Hexagonal LaIr2Al3 from first principles

LaIr2Al3 was derived from YIr2Al3 (P6/mmm) by replacing Y by La.

Structure relaxed by r2SCAN in our DFT code. Relaxed separately: PBEsol (our DFT code).

Computing times, on virtual CPUs of a shared AMD EPYC server
Method | k-points | One run
r2SCAN (our DFT code) | 8×8×9 | 34 s on 1 CPU
PBEsol (our DFT code) | 8×8×9 | 16 s on 1 CPU
LAK (VASP) | 8×8×9 | not given
HSE06 (our DFT code) | 7×7×7 | 31 s on 4 CPUs
HSEsol (our DFT code) | 7×7×7 | 29 s on 4 CPUs
One run is the wall time to compute the 6-atom cell from scratch, at fixed geometry with those k-points, plus any analysis of its bands, orbitals and charges, which differs between methods.

The plasma energy is the unscreened one, from the bands' slopes on the Fermi surface, which was sampled on a fine grid of its own, and not on the k-mesh. It is not the plasmon's energy, which is shifted by transitions between bands. Among metals that have been measured, Drude fits to optical data mostly come within 10% of such values for simple and noble metals. They are up to about 40% lower for transition metals and their compounds, and lower still for strongly correlated ones. The mean over directions is a root mean square, and can be far from the value in any one direction: here the values in the basal plane and along c differ by a factor of up to 2.3. Spin-orbit coupling can matter with Ir: in tests on metals with 5d elements, it lowered the plasma energy by 5% typically and 17% at most. The resistivity is only the part that phonons cause in a perfect, ordered crystal, by the Boltzmann equation with harmonic phonons and no thermal expansion. In tests, half of 74 compounds measured 1.1 to 2 times r2SCAN's value, or 1.2 to 2.1 times PBEsol's, in part from their defects. A quarter measured more, carbides often several times as much, and a few about a third less than was computed. Spin-orbit coupling is left out, and can matter with Ir: in tests with Ta, W, Re, Ir and Pt, leaving it out put the resistivity 4 to 36% low. The mean over directions is the inverse of the mean conductivity, and is near a polycrystal's value.

The crystal is hexagonal, P6/mmm (No. 191), with a = 5.530 Å, c = 4.095 Å. Its sites are Al 3g (0, 1/2, 1/2); La 1a (0, 0, 0); Ir 2c (1/3, 2/3, 0).

Property | r2SCAN | PBEsol
Formation energy (eV/atom) | −0.826 | −0.735
Volume per atom (Å³) | 18.08 | 17.77
Resistivity from phonons at 300 K (mean over directions), in μΩ cm | 20.2 | 18.3
Drude plasma energy (mean over directions), in eV | 4.92 | 4.85

It has no band gap in r2SCAN. It has none in HSE06 or HSEsol either.

At 0 K, r2SCAN finds no imaginary vibration in a supercell of 72 atoms.